Tetragonal YPdAsP from first principles

YPdAsP was derived from ErPdAsP (P4/nmm; itself made from UPdAs2 by substitution) by replacing Er by Y.

Method
We optimised the atoms and lattice with plane-wave PBEsol in VASP, keeping the symmetry. We then ran the hybrid HSE06 (our DFT code) on the result. For comparison we relaxed it with the machine-learned potential MACE-MPA-0 and r2SCAN (our DFT code).

Computing times, on virtual CPUs of a shared AMD EPYC server
Method | k-points | One run
PBEsol (VASP) | 11×11×4 | not given
r2SCAN (our DFT code) | 11×11×4 | 30 s on 2 CPUs
MS1 (VASP) | 11×11×4 | not given
HSE06 (our DFT code) | 9×9×3 | 46 s on 16 CPUs
MACE-MPA-0 | n/a | under 1 s on 1 CPU
PBEsol+DMFT (w2dynamics) | 10×10×4 | not given
One run is the wall time to compute the 8-atom cell from scratch, at fixed geometry with those k-points, plus any analysis of its bands, orbitals and charges, which differs between methods. DMFT's k-points and times are for primitive cells, which can have fewer atoms, and one run covers its bands and all the iterations of its loop.

The formation energy's elemental references include orthorhombic P. HSE06 tends to make a metal's bands too wide and its moments too large, so a GGA is often nearer to measurement. The density of states is a broadened average over interpolated bands, and can be 20% or more from the value at the Fermi level itself.

Structure
The crystal is tetragonal (P4/nmm). Its primitive cell in POSCAR format:
YPdAsP
1.0
3.9049 0 0
0 3.9049 0
0 0 9.519
P As Pd Y
2 2 2 2
Direct
0.5 0 0.342
0 0.5 0.658
0.5 0.5 0
0 0 0
0.5 0.5 0.5
0 0 0.5
0.5 0 0.7611
0 0.5 0.2389

Properties
Property | PBEsol | HSE06 | MACE-MPA-0 | r2SCAN
Formation energy (eV/atom) | −0.990 | n/a | −0.978 | −1.018
Volume per atom (Å³) | 18.14 | n/a | 18.94 | 18.80
Bulk modulus (GPa) | n/a | n/a | n/a | 101
Density of states within 0.4 eV of E_F (states/eV per atom) | 0.67 | 0.54 | n/a | 0.64

It has no band gap in PBEsol. It has none in HSE06 either. Dynamical mean-field theory (PBEsol+DMFT in w2dynamics; U = 5.1 eV and J = 0.7 eV on Pd d; a static U of 2 eV on As p and 2 eV on P p) describes the paramagnet at 600 K. Such results depend on U and J, and some true Mott insulators stay metals. The paramagnet is a Fermi liquid. It has a mass enhancement of 1.0 and no large unscreened d moment.

Stability
At 0 K, PBEsol in our DFT code finds no imaginary vibration at the zone centre, though MACE-MPA-0 finds it unstable, with imaginary vibration at the zone centre (down to 85i cm⁻¹).